Relaxed structures: PtRu8

In PtRu8, every Pt atom was replaced by Co or Pd. Each began in the structure of PtRu8, and the atoms and the lattice relaxed within its symmetry.

PtRu8 (I4/mmm), relaxed in r2SCAN+SOC:
{"group": "I4/mmm", "cell": {"a": 8.062, "c": 3.8}, "sites": [["Pt", "2a", 0, 0, 0], ["Ru", "8h", 0.1703, 0.1703, 0.5], ["Ru", "8i", 0, 0.3369, 0]]}

PtRu8 (I4/mmm), relaxed in HSE06:
{"group": "I4/mmm", "cell": {"a": 8.009, "c": 3.771}, "sites": [["Pt", "2a", 0, 0, 0], ["Ru", "8h", 0.1704, 0.1704, 0.5], ["Ru", "8i", 0, 0.3368, 0]]}

CoRu8 (I4/mmm), relaxed in r2SCAN:
{"group": "I4/mmm", "cell": {"a": 7.957, "c": 3.75}, "sites": [["Co", "2a", 0, 0, 0], ["Ru", "8h", 0.1648, 0.1648, 0.5], ["Ru", "8i", 0, 0.3318, 0]]}

PdRu8 (I4/mmm), relaxed in PBEsol:
{"group": "I4/mmm", "cell": {"a": 8.02, "c": 3.776}, "sites": [["Pd", "2a", 0, 0, 0], ["Ru", "8h", 0.1708, 0.1708, 0.5], ["Ru", "8i", 0, 0.3374, 0]]}

PdRu8 (I4/mmm), relaxed in r2SCAN+SOC:
{"group": "I4/mmm", "cell": {"a": 8.06, "c": 3.793}, "sites": [["Pd", "2a", 0, 0, 0], ["Ru", "8h", 0.1713, 0.1713, 0.5], ["Ru", "8i", 0, 0.3378, 0]]}

PdRu8 (I4/mmm), relaxed in HSE06:
{"group": "I4/mmm", "cell": {"a": 8.009, "c": 3.764}, "sites": [["Pd", "2a", 0, 0, 0], ["Ru", "8h", 0.1718, 0.1718, 0.5], ["Ru", "8i", 0, 0.3381, 0]]}
